Relaxed structures: Y3Ru2Au

In Y3Ru2Au, one Au atom in 4 was replaced by Li, Cu or Cd. All runs used one cell of 24 atoms, in which the atoms and the lattice relaxed.

Y3Ru2Au (P4/mmm), relaxed in r2SCAN+SOC:
{"group": "P4/mmm", "cell": {"a": 3.456, "c": 10.361}, "sites": [["Au", "1d", 0.5, 0.5, 0.5], ["Ru", "2h", 0.5, 0.5, 0.1666], ["Y", "1a", 0, 0, 0], ["Y", "2g", 0, 0, 0.3199]]}

Li substituting for Au in Y3Ru2Au (P4/mmm), 1 in 4, relaxed in r2SCAN:
{"group": "I4/mmm", "cell": {"a": 6.839, "c": 21.351}, "sites": [["Au", "2a", 0, 0, 0], ["Au", "4c", 0, 0.5, 0], ["Li", "2b", 0, 0, 0.5], ["Ru", "4e", 0, 0, 0.1687], ["Ru", "4e", 0, 0, 0.334], ["Ru", "8g", 0, 0.5, 0.1684], ["Y", "8f", 0.25, 0.25, 0.25], ["Y", "16m", 0.2485, 0.2485, 0.0933]]}

Li substituting for Au in Y3Ru2Au (P4/mmm), 1 in 4, relaxed in PBEsol:
{"group": "I4/mmm", "cell": {"a": 6.751, "c": 21.206}, "sites": [["Au", "2a", 0, 0, 0], ["Au", "4c", 0, 0.5, 0], ["Li", "2b", 0, 0, 0.5], ["Ru", "4e", 0, 0, 0.1689], ["Ru", "4e", 0, 0, 0.3339], ["Ru", "8g", 0, 0.5, 0.1685], ["Y", "8f", 0.25, 0.25, 0.25], ["Y", "16m", 0.2483, 0.2483, 0.0931]]}

Li substituting for Au in Y3Ru2Au (P4/mmm), 1 in 4, relaxed in r2SCAN+SOC:
{"group": "I4/mmm", "cell": {"a": 6.856, "c": 21.171}, "sites": [["Au", "2a", 0, 0, 0], ["Au", "4c", 0, 0.5, 0], ["Li", "2b", 0, 0, 0.5], ["Ru", "4e", 0, 0, 0.1682], ["Ru", "4e", 0, 0, 0.3342], ["Ru", "8g", 0, 0.5, 0.1681], ["Y", "8f", 0.25, 0.25, 0.25], ["Y", "16m", 0.2486, 0.2486, 0.0922]]}

Cu substituting for Au in Y3Ru2Au (P4/mmm), 1 in 4, relaxed in r2SCAN:
{"group": "I4/mmm", "cell": {"a": 6.852, "c": 21.014}, "sites": [["Au", "2a", 0, 0, 0], ["Au", "4c", 0, 0.5, 0], ["Cu", "2b", 0, 0, 0.5], ["Ru", "4e", 0, 0, 0.1668], ["Ru", "4e", 0, 0, 0.3331], ["Ru", "8g", 0, 0.5, 0.1672], ["Y", "8f", 0.25, 0.25, 0.25], ["Y", "16m", 0.2486, 0.2486, 0.4091]]}

Cu substituting for Au in Y3Ru2Au (P4/mmm), 1 in 4, relaxed in PBEsol:
{"group": "I4/mmm", "cell": {"a": 6.756, "c": 20.934}, "sites": [["Au", "2a", 0, 0, 0], ["Au", "4c", 0, 0.5, 0], ["Cu", "2b", 0, 0, 0.5], ["Ru", "4e", 0, 0, 0.167], ["Ru", "4e", 0, 0, 0.3327], ["Ru", "8g", 0, 0.5, 0.1675], ["Y", "8f", 0.25, 0.25, 0.25], ["Y", "16m", 0.2486, 0.2486, 0.4091]]}

Cu substituting for Au in Y3Ru2Au (P4/mmm), 1 in 4, relaxed in r2SCAN+SOC:
{"group": "I4/mmm", "cell": {"a": 6.883, "c": 20.759}, "sites": [["Au", "2a", 0, 0, 0], ["Au", "4c", 0, 0.5, 0], ["Cu", "2b", 0, 0, 0.5], ["Ru", "4e", 0, 0, 0.1662], ["Ru", "4e", 0, 0, 0.3336], ["Ru", "8g", 0, 0.5, 0.1667], ["Y", "8f", 0.25, 0.25, 0.25], ["Y", "16m", 0.2486, 0.2486, 0.4103]]}

Cd substituting for Au in Y3Ru2Au (P4/mmm), 1 in 4, relaxed in r2SCAN:
{"group": "I4/mmm", "cell": {"a": 6.864, "c": 21.305}, "sites": [["Au", "2a", 0, 0, 0], ["Au", "4c", 0, 0.5, 0], ["Cd", "2b", 0, 0, 0.5], ["Ru", "4e", 0, 0, 0.1691], ["Ru", "4e", 0, 0, 0.3331], ["Ru", "8g", 0, 0.5, 0.1685], ["Y", "8f", 0.25, 0.25, 0.25], ["Y", "16m", 0.2478, 0.2478, 0.0932]]}

Cd substituting for Au in Y3Ru2Au (P4/mmm), 1 in 4, relaxed in PBEsol:
{"group": "I4/mmm", "cell": {"a": 6.772, "c": 21.186}, "sites": [["Au", "2a", 0, 0, 0], ["Au", "4c", 0, 0.5, 0], ["Cd", "2b", 0, 0, 0.5], ["Ru", "4e", 0, 0, 0.1694], ["Ru", "4e", 0, 0, 0.333], ["Ru", "8g", 0, 0.5, 0.1687], ["Y", "8f", 0.25, 0.25, 0.25], ["Y", "16m", 0.2477, 0.2477, 0.0932]]}

Cd substituting for Au in Y3Ru2Au (P4/mmm), 1 in 4, relaxed in r2SCAN+SOC:
{"group": "I4/mmm", "cell": {"a": 6.875, "c": 21.187}, "sites": [["Au", "2a", 0, 0, 0], ["Au", "4c", 0, 0.5, 0], ["Cd", "2b", 0, 0, 0.5], ["Ru", "4e", 0, 0, 0.1689], ["Ru", "4e", 0, 0, 0.3334], ["Ru", "8g", 0, 0.5, 0.1683], ["Y", "8f", 0.25, 0.25, 0.25], ["Y", "16m", 0.2476, 0.2476, 0.0926]]}
